Relaxed structures: FePd3

In FePd3, a fraction x of the Pd atoms was replaced by Pt. Every composition used one cell of 8 atoms with 6 of these sites, and the atoms and the lattice relaxed.

FePt3 (Pmmm), spin-polarized, relaxed in PBE (VASP):
{"group": "Pmmm", "cell": {"a": 2.746, "b": 3.884, "c": 5.593}, "sites": [["Fe", "1a", 0, 0, 0], ["Pt", "1c", 0, 0, 0.5], ["Pt", "2t", 0.5, 0.5, 0.2407]]}
